Orthorhombic Ni2SnSb from first principles

This crystal was derived from Au2SnSb (Pmc21) by replacing Au by Ni.

PBEsol: plane-wave DFT (VASP), gave the structure
PET-OMat-S: machine-learned potential, relaxed for itself

Computing times, on virtual CPUs of a shared AMD EPYC server
Method | k-points | One run
PBEsol (VASP) | 9×8×3 | not given
r2SCAN (GPAW) | 9×8×3 | 4.2 min on 8 CPUs
mBEEF (VASP) | 9×8×3 | not given
PET-OMat-S | n/a | under 1 s on 1 CPU
PBEsol+DMFT (w2dynamics) | 10×10×10 | not given
One run is the wall time to compute the 8-atom cell from scratch, at fixed geometry with those k-points, plus any analysis of its bands, orbitals and charges, which differs between methods. DMFT's k-points and times are for primitive cells, which can have fewer atoms, and one run covers its bands and all the iterations of its loop.

In a related crystal, the density of states within 0.4 eV of E_F still moved on a denser k-mesh. The properties listed below are for a state with no moment on Ni. The density of states is a broadened average over interpolated bands, and can be 20% or more from the value at the Fermi level itself.

{"space_group": "Amm2 (No. 38)", "abc_angstrom": [3.907, 3.452, 9.559], "angles": [90, 90, 90], "sites": [["Sn", "2a", 0, 0, 0.4894], ["Sb", "2b", 0.5, 0, 0.2089], ["Ni", "2a", 0, 0, 0.7659], ["Ni", "2b", 0.5, 0, 0.93]]}

Property | Method and value
Formation energy (eV/atom) | PBEsol gives −0.220, PET-OMat-S gives −0.148
Volume per atom (Å³) | PBEsol gives 16.12, PET-OMat-S gives 16.80
Bulk modulus (GPa) | PET-OMat-S gives 107
Density of states within 0.4 eV of E_F (states/eV per atom) | PBEsol gives 0.48

It has no band gap in PBEsol, and the states at the Fermi level are mainly Ni d. Dynamical mean-field theory (PBEsol+DMFT in w2dynamics; U = 8.5 eV and J = 0.93 eV on Ni d; a static U of 2 eV on Sb p) describes the paramagnet at 600 K. Such results depend on U and J, and some true Mott insulators stay metals. The paramagnet is a Fermi liquid. It has a mass enhancement of 1.2 and no large unscreened d moment.

At 0 K, PET-OMat-S finds no imaginary vibration in a supercell of 64 atoms.